Crystal record: Sn3Ge3SiC (Pm)

This crystal was built from Ge6SiC (Pm; itself made from Ge by substitution) by replacing 50% of the Ge by Sn in an ordered pattern.

How was it computed?
PBEsol: plane-wave DFT (our DFT code), gave the structure
PET-OMAD-S: machine-learned potential, relaxed for itself

Computing times, on virtual CPUs of a shared Intel Xeon server
Method | k-points | One run
PBEsol (our DFT code) | 6×10×6 | 5.6 min on 6 CPUs
r2SCAN (VASP) | 6×10×6 | not given
HSE06 (our DFT code) | 6×10×6 | 4.7 min on 8 CPUs
PET-OMAD-S | n/a | 1.6 s on 1 CPU
One run is the wall time to compute the 8-atom cell from scratch, at fixed geometry with those k-points, plus any analysis of its bands, orbitals and charges, which differs between methods.

An atom moved by 0.9 Å as the cell relaxed, so its bonds may not be those that it was built with. The cell's proportions changed by 28% as it relaxed. A machine-learned potential finds that this structure, once disturbed, distorts and gains at least 31 meV per atom. The formation energy's elemental references include diamond-cubic C. A review of the runs doubts the volume per atom, band gap and formation energy, as this method may have relaxed the cell to another structure than the given one.

Where are the atoms?
The crystal is monoclinic (Pm). Its primitive cell in fractional coordinates:
a, b, c = 7.368, 3.957, 7.57 Å; α, β, γ = 90°, 122.05°, 90°
C 0.1833 0.5 0.8701
Si 0.0142 0.5 0.5845
Ge 0.1269 0 0.9714
Ge 0.498 0.5 0.0106
Ge 0.3648 0 0.3681
Sn 0.0083 0 0.3657
Sn 0.6967 0 0.9176
Sn 0.6077 0.5 0.412

What is known of its stability?
At 0 K, PET-OMAD-S finds a vibration that is very soft or unstable. In PBEsol it is unstable against its elements.

What does the calculation predict?
Property | PBEsol | PET-OMAD-S
Formation energy (eV/atom) | 0.406 | 0.386
Volume per atom (Å³) | 23.38 | 23.56
Bulk modulus (GPa) | n/a | 32

It has no band gap in PBEsol. It has none in HSE06 either. The tight-binding model GFN1-xTB has no result, as it relaxes the crystal to another structure.